Relaxed structures: ZrHf2SSe5

Hydrostatic pressure was applied to ZrHf2SSe5. The atoms and the lattice relaxed at each pressure.

ZrHf2SSe5 (P3m1), at 0.5 GPa, relaxed in r2SCAN+rVV10:
{"group": "P3m1", "cell": {"a": 3.737, "c": 18.232}, "sites": [["Hf", "1a", 0, 0, 0.3341], ["Hf", "1a", 0, 0, 0.9972], ["S", "1b", "1/3", "2/3", 0.7488], ["Se", "1b", "1/3", "2/3", 0.0829], ["Se", "1b", "1/3", "2/3", 0.4198], ["Se", "1c", "2/3", "1/3", 0.2484], ["Se", "1c", "2/3", "1/3", 0.5844], ["Se", "1c", "2/3", "1/3", 0.9115], ["Zr", "1a", 0, 0, 0.6729]]}

ZrHf2SSe5 (P3m1), at 0.5 GPa, relaxed in rVV10:
{"group": "P3m1", "cell": {"a": 3.775, "c": 18.233}, "sites": [["Hf", "1a", 0, 0, 0.3343], ["Hf", "1a", 0, 0, 0.9969], ["S", "1b", "1/3", "2/3", 0.7498], ["Se", "1b", "1/3", "2/3", 0.0843], ["Se", "1b", "1/3", "2/3", 0.4216], ["Se", "1c", "2/3", "1/3", 0.2469], ["Se", "1c", "2/3", "1/3", 0.5833], ["Se", "1c", "2/3", "1/3", 0.9096], ["Zr", "1a", 0, 0, 0.6735]]}

ZrHf2SSe5 (P3m1), at 1 GPa, relaxed in r2SCAN+rVV10:
{"group": "P3m1", "cell": {"a": 3.728, "c": 18.07}, "sites": [["Hf", "1a", 0, 0, 0.3341], ["Hf", "1a", 0, 0, 0.9971], ["S", "1b", "1/3", "2/3", 0.7497], ["Se", "1b", "1/3", "2/3", 0.0837], ["Se", "1b", "1/3", "2/3", 0.4207], ["Se", "1c", "2/3", "1/3", 0.2476], ["Se", "1c", "2/3", "1/3", 0.5836], ["Se", "1c", "2/3", "1/3", 0.9106], ["Zr", "1a", 0, 0, 0.6729]]}

ZrHf2SSe5 (P3m1), at 1 GPa, relaxed in rVV10:
{"group": "P3m1", "cell": {"a": 3.765, "c": 18.093}, "sites": [["Hf", "1a", 0, 0, 0.3343], ["Hf", "1a", 0, 0, 0.9969], ["S", "1b", "1/3", "2/3", 0.7505], ["Se", "1b", "1/3", "2/3", 0.085], ["Se", "1b", "1/3", "2/3", 0.4224], ["Se", "1c", "2/3", "1/3", 0.2461], ["Se", "1c", "2/3", "1/3", 0.5825], ["Se", "1c", "2/3", "1/3", 0.9088], ["Zr", "1a", 0, 0, 0.6735]]}

ZrHf2SSe5 (P3m1), at 1.5 GPa, relaxed in r2SCAN+rVV10:
{"group": "P3m1", "cell": {"a": 3.719, "c": 17.933}, "sites": [["Hf", "1a", 0, 0, 0.3341], ["Hf", "1a", 0, 0, 0.9971], ["S", "1b", "1/3", "2/3", 0.7504], ["Se", "1b", "1/3", "2/3", 0.0844], ["Se", "1b", "1/3", "2/3", 0.4214], ["Se", "1c", "2/3", "1/3", 0.2469], ["Se", "1c", "2/3", "1/3", 0.5829], ["Se", "1c", "2/3", "1/3", 0.9099], ["Zr", "1a", 0, 0, 0.673]]}

ZrHf2SSe5 (P3m1), at 1.5 GPa, relaxed in rVV10:
{"group": "P3m1", "cell": {"a": 3.755, "c": 17.973}, "sites": [["Hf", "1a", 0, 0, 0.3343], ["Hf", "1a", 0, 0, 0.9968], ["S", "1b", "1/3", "2/3", 0.7512], ["Se", "1b", "1/3", "2/3", 0.0856], ["Se", "1b", "1/3", "2/3", 0.423], ["Se", "1c", "2/3", "1/3", 0.2455], ["Se", "1c", "2/3", "1/3", 0.5819], ["Se", "1c", "2/3", "1/3", 0.9081], ["Zr", "1a", 0, 0, 0.6735]]}
